Relaxed structures: InGaTe2

Films of InGaTe2 with (11-20) faces were cut to different thicknesses. Each has the bulk's composition, and bare surfaces. Indices refer to the conventional cell of the ordered crystal (R-3m). On the cubic axes of the simpler crystal in which Ga and In aren't told apart, (11-20) is of the type {110}. The in-plane lattice was held at the bulk's, and all atoms relaxed.

InGaTe2 (R-3m), relaxed in LDA (VASP):
{"group": "R-3m", "cell": {"a": 4.191, "c": 20.625}, "sites": [["Ga", "3a", 0, 0, 0], ["In", "3b", 0, 0, 0.5], ["Te", "6c", 0, 0, 0.2542]]}

InGaTe2 (R-3m), relaxed in PW91 (SIESTA):
{"group": "R-3m", "cell": {"a": 4.348, "c": 21.268}, "sites": [["Ga", "3a", 0, 0, 0], ["In", "3b", 0, 0, 0.5], ["Te", "6c", 0, 0, 0.2521]]}

The (11-20) surface of InGaTe2 (R-3m), 4.2 Å film, relaxed in LDA (VASP):
8
Lattice="7.289 0.0005 0 -2.4094 6.8462 0 0 0 15.0874" pbc="T T F"
Te 0.833 2.126 6.257
Te 4.047 4.721 6.257
In 3.645 0 6.496
Ga -1.205 3.423 7.492
Ga 0 0 7.596
In 2.44 3.423 8.592
Te 5.252 1.298 8.83
Te -0.372 5.549 8.83

The (11-20) surface of InGaTe2 (R-3m), 4.2 Å film, relaxed in PW91 (SIESTA):
8
Lattice="7.5204 -0.0148 0 -2.5003 7.1044 0 0 0 15.0874" pbc="T T F"
Te 0.797 2.207 6.19
Te 4.223 4.882 6.19
In 3.76 -0.007 6.478
Ga -1.25 3.552 7.51
Ga 0 0 7.577
In 2.51 3.545 8.609
Te 5.473 1.33 8.897
Te -0.453 5.759 8.897

The (11-20) surface of InGaTe2 (R-3m), 6.3 Å film, relaxed in LDA (VASP):
12
Lattice="7.289 0.0005 0 -2.4094 6.8462 0 0 0 17.1748" pbc="T T F"
In 3.645 0 5.954
Te 0.772 1.938 6.518
Te 4.107 4.909 6.518
Ga -1.205 3.423 7.323
Ga 0 0 8.587
Te 4.636 1.291 8.587
In 2.44 3.423 8.587
Te 0.244 5.556 8.587
Ga -1.205 3.423 9.851
Te 0.772 1.938 10.657
Te 4.107 4.909 10.657
In 3.645 0 11.22

The (11-20) surface of InGaTe2 (R-3m), 6.3 Å film, relaxed in PW91 (SIESTA):
12
Lattice="7.5204 -0.0148 0 -2.5003 7.1044 0 0 0 17.1748" pbc="T T F"
In 3.76 -0.007 5.844
Te 0.791 2.093 6.427
Te 4.229 4.997 6.427
Ga -1.25 3.552 7.287
Ga 0 0 8.587
Te 4.754 1.337 8.587
In 2.51 3.545 8.587
Te 0.266 5.753 8.587
Ga -1.25 3.552 9.888
Te 0.791 2.093 10.748
Te 4.229 4.997 10.748
In 3.76 -0.007 11.331

The (11-20) surface of InGaTe2 (R-3m), 8.3 Å film, relaxed in LDA (VASP):
16
Lattice="7.289 0.0005 0 -2.4094 6.8462 0 0 0 19.2621" pbc="T T F"
Te 0.812 1.938 6.217
Te 4.068 4.909 6.217
In 3.645 0 6.271
Ga -1.205 3.423 7.251
Ga 0 0 8.074
In 2.44 3.423 8.128
Te 4.852 1.53 8.654
Te 0.027 5.317 8.654
Te 1.232 1.894 10.608
Te 3.647 4.953 10.608
In 3.645 0 11.134
Ga -1.205 3.423 11.188
Ga 0 0 12.011
Te 5.273 1.486 13.046
In 2.44 3.423 12.992
Te -0.393 5.361 13.046

The (11-20) surface of InGaTe2 (R-3m), 8.3 Å film, relaxed in PW91 (SIESTA):
16
Lattice="7.5204 -0.0148 0 -2.5003 7.1044 0 0 0 19.2621" pbc="T T F"
In 3.76 -0.007 6.054
Te 0.796 2.09 6.073
Te 4.224 5 6.073
Ga -1.25 3.552 7.208
Ga 0 0 7.968
In 2.51 3.545 8.048
Te 4.95 1.582 8.573
Te 0.07 5.508 8.573
Te 1.32 1.956 10.689
Te 3.7 5.134 10.689
In 3.76 -0.007 11.215
Ga -1.25 3.552 11.295
Ga 0 0 12.054
Te 5.474 1.448 13.189
In 2.51 3.545 13.208
Te -0.454 5.642 13.189
